Monoclinic K2LiBP2 from first principles

K2LiBP2 was derived from K2NaBP2 (C2/m) by replacing Na by Li.

Method
The geometry is from PBEsol (GPAW, 500 eV cutoff) under symmetry constraints. Single-point runs followed with the hybrid HSE06 (VASP). Values from the machine-learned potential MACE-MPA-0 and r2SCAN (GPAW) follow a separate relaxation.

Computing times, on virtual CPUs of a shared Intel Xeon server
Method | k-points | One run
PBEsol (GPAW) | 5×5×2 | 3.5 min on 2 CPUs
r2SCAN (GPAW) | 5×5×2 | 4.7 min on 4 CPUs
HSE06 (VASP) | 3×3×1 | not given
DD-r2SCANH (VASP) | 3×3×1 | not given
MACE-MPA-0 | n/a | under 1 s on 1 CPU
One run is the wall time to compute the 12-atom cell from scratch, at fixed geometry with those k-points, plus any analysis of its bands, orbitals and charges, which differs between methods. One run of DD-r2SCANH (VASP) leaves out the run for its permittivity.

The formation energy's elemental references include orthorhombic P.

Structure
Monoclinic, C2/m (No. 12), with a = 11.776 Å, b = 4.792 Å, c = 11.627 Å, β = 119.4°
B 2a (0, 0, 0), 2d (0, 1/2, 1/2)
Li 4i (0.3341, 0, 0.1249)
P 4i (0.3452, 0, 0.3554), 4i (0.9044, 0, 0.0799)
K 4i (0.0826, 0, 0.4001), 4i (0.6651, 0, 0.1707)

Stability
At 0 K, PBEsol finds no imaginary vibration at the zone centre.

Properties
Property | PBEsol | HSE06 | MACE-MPA-0 | r2SCAN
Band gap (eV) | 1.64 | 2.38 | n/a | 2.00
Formation energy (eV/atom) | −0.408 | n/a | −0.461 | n/a
Volume per atom (Å³) | 23.83 | n/a | 24.21 | 24.55
Bulk modulus (GPa) | 24 | n/a | 26 | 24
Harmonic-mean electron mass (m_e) | 0.735 | n/a | n/a | n/a
Harmonic-mean hole mass (m_e) | 0.79 | n/a | n/a | n/a
Shear modulus (GPa) | 12 | n/a | 12 | 13
Debye temperature from elasticity (K) | 296 | n/a | 300 | 303

In PBEsol the gap is indirect; the valence edge is mainly P p. The hybrid DD-r2SCANH in the program VASP disagrees on the band gap, giving 3.00 eV.